Relaxed structures: AgCl

In AgCl, one Ag atom in 16 was replaced by Mn, Zn or Au. All runs used one cell of 32 atoms, in which the atoms and the lattice relaxed.

Mn substituting for Ag in AgCl (Fm-3m), 1 in 16, spin-polarized, relaxed in PBEsol:
{"group": "Im-3", "cell": {"a": 10.941}, "sites": [["Ag", "6b", 0, 0, 0.5], ["Ag", "24g", 0, 0.2489, 0.2535], ["Cl", "8c", 0.25, 0.25, 0.25], ["Cl", "12d", 0, 0, 0.2307], ["Cl", "12e", 0, 0.2702, 0.5], ["Mn", "2a", 0, 0, 0]]}

Zn substituting for Ag in AgCl (Fm-3m), 1 in 16, relaxed in PBEsol:
{"group": "Im-3", "cell": {"a": 10.92}, "sites": [["Ag", "6b", 0, 0, 0.5], ["Ag", "24g", 0, 0.2486, 0.2529], ["Cl", "8c", 0.25, 0.25, 0.25], ["Cl", "12d", 0, 0, 0.2281], ["Cl", "12e", 0, 0.2676, 0.5], ["Zn", "2a", 0, 0, 0]]}
